Relaxed structures: In2GaSb3

Films of In2GaSb3 with (010) faces were cut to different thicknesses. Each has the bulk's composition, and bare surfaces. Indices refer to the conventional cell of the ordered crystal (Imm2). On the cubic axes of the simpler crystal in which Ga and In aren't told apart, (010) is of the type {110}. The in-plane lattice was held at the bulk's, and all atoms relaxed.

The (010) surface of In2GaSb3 (Imm2), 6.9 Å film, relaxed in PBE (VASP):
6
Lattice="4.592 0 0 0 6.4975 0 0 0 17.5323" pbc="T T F"
Sb 0 1.483 6.28
In 2.296 3.026 6.94
Ga 0 0.349 8.766
Sb 2.296 5.253 8.766
In 2.296 3.026 10.592
Sb 0 1.483 11.253

The (010) surface of In2GaSb3 (Imm2), 13.8 Å film, relaxed in PBE (VASP):
12
Lattice="4.592 0 0 0 6.4975 0 0 0 24.4196" pbc="T T F"
Sb 0 1.438 6.269
In 2.296 2.9 7.073
Ga 0 0.148 8.644
Sb 2.296 5.14 8.817
Sb 0 1.644 10.915
In 2.296 3.349 11.09
In 0 0.101 13.329
Sb 2.296 4.893 13.505
Sb 0 1.892 15.603
Ga 2.296 3.396 15.776
In 0 6.149 17.347
Sb 2.296 4.687 18.151

The (010) surface of In2GaSb3 (Imm2), 20.7 Å film, relaxed in PBE (VASP):
18
Lattice="4.592 0 0 0 6.4975 0 0 0 31.3068" pbc="T T F"
Sb 0 1.405 6.279
In 2.296 2.871 7.068
Ga 0 0.122 8.66
Sb 2.296 5.114 8.804
Sb 0 1.606 10.939
In 2.296 3.312 11.061
In 0 0.069 13.366
Sb 2.296 4.87 13.462
Sb 0 1.816 15.653
Ga 2.296 3.304 15.653
Sb 2.296 4.87 17.845
In 0 0.069 17.94
In 2.296 3.312 20.246
Sb 0 1.606 20.368
Sb 2.296 5.114 22.503
Ga 0 0.122 22.647
In 2.296 2.871 24.239
Sb 0 1.405 25.028
